Relaxed structures: Zn2SSe

One point defect at a time was put into Zn2SSe: Se-on-S antisite; Zn interstitial. The perfect cell has 32 atoms. Its lattice was held, and the atoms relaxed.

A neutral Se-on-S antisite in Zn2SSe (P-4m2), 32-atom cell, relaxed in PBE (GPAW):
{"group": "I-42m", "cell": {"a": 11.167, "c": 11.165}, "sites": [["S", "2b", 0, 0, 0.5], ["S", "4c", 0, 0.5, 0], ["S", "8i", 0.2485, 0.2485, 0.5002], ["Se", "2a", 0, 0, 0], ["Se", "16j", 0.0002, 0.2513, 0.2511], ["Zn", "8i", 0.1242, 0.1242, 0.3813], ["Zn", "8i", 0.1298, 0.1298, 0.8772], ["Zn", "16j", 0.1245, 0.3751, 0.1179]]}
